Relaxed structures: LaNi2P2

Films of LaNi2P2 with (100) faces were cut to different thicknesses. Each has the bulk's composition, and bare surfaces. The in-plane lattice was held at the bulk's, and all atoms relaxed.

The (100) surface of LaNi2P2 (I4/mmm), 4.0 Å film, relaxed in PBE (VASP):
10
Lattice="9.65 0 0 0 4.0094 0 0 0 15.0047" pbc="T T F"
P 1.245 2.005 6.481
La 4.825 2.005 6.52
P 8.405 2.005 6.481
Ni 2.199 0 6.754
Ni 7.451 0 6.754
Ni 2.626 2.005 8.251
Ni 7.024 2.005 8.251
La 0 0 8.484
P 3.58 0 8.523
P 6.069 0 8.523
